Trigonal Cu7NiO8 from first principles

The starting structure is that of Li4Fe3NiO8 (R-3m), with Fe replaced by Cu, and Li replaced by Cu.

VASP relaxed the atoms and the lattice in PBE+U, with PBE PAW potentials (O, Ni_pv, Cu), a 520 eV cutoff, Gaussian smearing of 0.05 eV, U = 6.2 eV on Ni d and 5×5×5 k-points along the computed cell's own vectors. r2SCAN was run once at that geometry, with no U, from the same starting spins. The spins are collinear and spin–orbit coupling is left out, so no moment has an orbital part. An atom's moment is the part within a sphere round it, so the atoms' moments needn't add up to the cell's. In a test, such moments on V to Ni lay typically 0.2 to 0.4 μB from measured ordered moments.

Computing times, on virtual CPUs of a shared server
Method | k-points | Work | Runs | Total CPU time
PBE+U (VASP) | 5×5×5 | 1 cell of 16 atoms, relaxed | 5 | 1.9 h
r2SCAN (VASP) | 5×5×5 | 1 cell of 16 atoms, fixed geometry | 1 | 1.8 h
A total includes any relaxation, mostly from another method's geometry, and further runs for band edges, spin states, other properties or references, whose cells and meshes can differ.

A machine-learned potential finds that the relaxed structure, once disturbed, distorts and gains about 78 meV per atom or more. In a metal, r2SCAN tends to overstate moments. The PBE+U formation energy is against the pure elements, each relaxed by the same method but with no U on Ni. It includes the fitted corrections of Wang et al. (2021) that the Materials Project uses: −0.687 eV for each O and −2.541 eV for each Ni. In a test on known compounds, such values lay typically 0.05 eV per atom from measured enthalpies, and over 0.18 in one case of ten. It doesn't show whether the crystal is stable against other compounds.

The crystal is trigonal, R-3m (No. 166, hexagonal axes), with a = 5.980 Å, c = 15.512 Å. These and the sites are of the conventional cell, and the computed one has 16 atoms.

Element | Site | Position | Spin moment in PBE+U (μB) | Spin moment in r2SCAN (μB)
O | 6c | 0, 0, 0.2156 | 0.02 | 0.00
O | 18h | 0.1782, 0.3565, 0.0667 | −0.01 | 0.01
Ni | 3a | 0, 0, 0 | 1.74 | 1.55
Cu | 3b | 0, 0, 1/2 | −0.36 | −0.37
Cu | 9d | 0, 1/2, 1/2 | 0.03 | −0.01
Cu | 9e | 0, 1/2, 0 | −0.03 | 0.02

Property | Method and value
Net spin moment of the 16-atom cell | PBE+U gives 1.35 μB, r2SCAN gives 1.27 μB
Formation energy | PBE+U gives −0.853 eV/atom
Volume | PBE+U gives 10.01 Å³ per atom

In PBE+U the state given has antiparallel spins that don't cancel, and no gap or one of under 0.1 eV. Its spins started with sizes of 3 μB on Ni and 1 μB on Cu. The crystal was first relaxed from a start with parallel spins, and one other pattern of signs was then tried at that geometry. That ended with much the same moments as the first. An order that wasn't tried may lie lower. The relaxation kept the symmetry of the atoms and their starting spins. Any distortions of under 0.02 Å were then averaged out.